Relaxed structures: InGa4AlSb6

In InGa4AlSb6, one Ga atom in 12 (site 2 of 4) was replaced by Zn, Cd or Hg. All runs used one cell of 36 atoms, in which the atoms and the lattice relaxed.

InGa4AlSb6 (P3m1), relaxed in r2SCAN+rVV10 (VASP):
{"group": "P3m1", "cell": {"a": 4.374, "c": 21.474}, "sites": [["Al", "1b", "1/3", "2/3", 0.3304], ["Ga", "1a", 0, 0, 0.0026], ["Ga", "1a", 0, 0, 0.4946], ["Ga", "1b", "1/3", "2/3", 0.8396], ["Ga", "1c", "2/3", "1/3", 0.1659], ["In", "1c", "2/3", "1/3", 0.6658], ["Sb", "1a", 0, 0, 0.3711], ["Sb", "1a", 0, 0, 0.8794], ["Sb", "1b", "1/3", "2/3", 0.2062], ["Sb", "1b", "1/3", "2/3", 0.7168], ["Sb", "1c", "2/3", "1/3", 0.0427], ["Sb", "1c", "2/3", "1/3", 0.5348]]}

Zn substituting for Ga (site 2 of 4) in InGa4AlSb6 (P3m1), 1 in 12, relaxed in PBE (GPAW):
{"group": "P31m", "cell": {"a": 7.686, "c": 21.718}, "sites": [["Al", "3c", 0, 0.6651, 0.671], ["Ga", "2b", "1/3", "2/3", 0.8309], ["Ga", "3c", 0, 0.331, 0.9957], ["Ga", "3c", 0, 0.3332, 0.5064], ["Ga", "3c", 0, 0.667, 0.16], ["In", "1a", 0, 0, 0.3352], ["In", "2b", "1/3", "2/3", 0.3352], ["Sb", "1a", 0, 0, 0.466], ["Sb", "1a", 0, 0, 0.9548], ["Sb", "2b", "1/3", "2/3", 0.4661], ["Sb", "2b", "1/3", "2/3", 0.9558], ["Sb", "3c", 0, 0.3323, 0.6303], ["Sb", "3c", 0, 0.3337, 0.1201], ["Sb", "3c", 0, 0.6667, 0.2838], ["Sb", "3c", 0, 0.6703, 0.7946], ["Zn", "1a", 0, 0, 0.8324]]}

Cd substituting for Ga (site 2 of 4) in InGa4AlSb6 (P3m1), 1 in 12, spin-polarized, relaxed in PBE (GPAW):
{"group": "P31m", "cell": {"a": 7.713, "c": 21.816}, "sites": [["Al", "3c", 0, 0.6632, 0.669], ["Cd", "1a", 0, 0, 0.8324], ["Ga", "2b", "1/3", "2/3", 0.8319], ["Ga", "3c", 0, 0.3325, 0.5053], ["Ga", "3c", 0, 0.3333, 0.9975], ["Ga", "3c", 0, 0.6675, 0.161], ["In", "1a", 0, 0, 0.335], ["In", "2b", "1/3", "2/3", 0.3351], ["Sb", "1a", 0, 0, 0.4651], ["Sb", "1a", 0, 0, 0.9609], ["Sb", "2b", "1/3", "2/3", 0.4657], ["Sb", "2b", "1/3", "2/3", 0.9565], ["Sb", "3c", 0, 0.3311, 0.6288], ["Sb", "3c", 0, 0.3347, 0.1215], ["Sb", "3c", 0, 0.6554, 0.792], ["Sb", "3c", 0, 0.6668, 0.2843]]}

Hg substituting for Ga (site 2 of 4) in InGa4AlSb6 (P3m1), 1 in 12, spin-polarized, relaxed in PBE (GPAW):
{"group": "P31m", "cell": {"a": 7.715, "c": 21.822}, "sites": [["Al", "3c", 0, 0.6636, 0.6687], ["Ga", "2b", "1/3", "2/3", 0.8324], ["Ga", "3c", 0, 0.3326, 0.5052], ["Ga", "3c", 0, 0.3334, 0.9977], ["Ga", "3c", 0, 0.6674, 0.1611], ["Hg", "1a", 0, 0, 0.832], ["In", "1a", 0, 0, 0.3348], ["In", "2b", "1/3", "2/3", 0.335], ["Sb", "1a", 0, 0, 0.465], ["Sb", "1a", 0, 0, 0.961], ["Sb", "2b", "1/3", "2/3", 0.4656], ["Sb", "2b", "1/3", "2/3", 0.9567], ["Sb", "3c", 0, 0.3312, 0.6287], ["Sb", "3c", 0, 0.3345, 0.1217], ["Sb", "3c", 0, 0.6547, 0.7918], ["Sb", "3c", 0, 0.6668, 0.2844]]}

Hg substituting for Ga (site 2 of 4) in InGa4AlSb6 (P3m1), 1 in 12, spin-polarized, relaxed in r2SCAN+rVV10 (VASP):
{"group": "P31m", "cell": {"a": 7.593, "c": 21.531}, "sites": [["Al", "3c", 0, 0.6633, 0.6692], ["Ga", "2b", "1/3", "2/3", 0.8333], ["Ga", "3c", 0, 0.3324, 0.5054], ["Ga", "3c", 0, 0.3328, 0.9978], ["Ga", "3c", 0, 0.6674, 0.1607], ["Hg", "1a", 0, 0, 0.8319], ["In", "1a", 0, 0, 0.3345], ["In", "2b", "1/3", "2/3", 0.3349], ["Sb", "1a", 0, 0, 0.4647], ["Sb", "1a", 0, 0, 0.9606], ["Sb", "2b", "1/3", "2/3", 0.4655], ["Sb", "2b", "1/3", "2/3", 0.9571], ["Sb", "3c", 0, 0.331, 0.6283], ["Sb", "3c", 0, 0.3347, 0.1214], ["Sb", "3c", 0, 0.6538, 0.7925], ["Sb", "3c", 0, 0.6667, 0.2835]]}
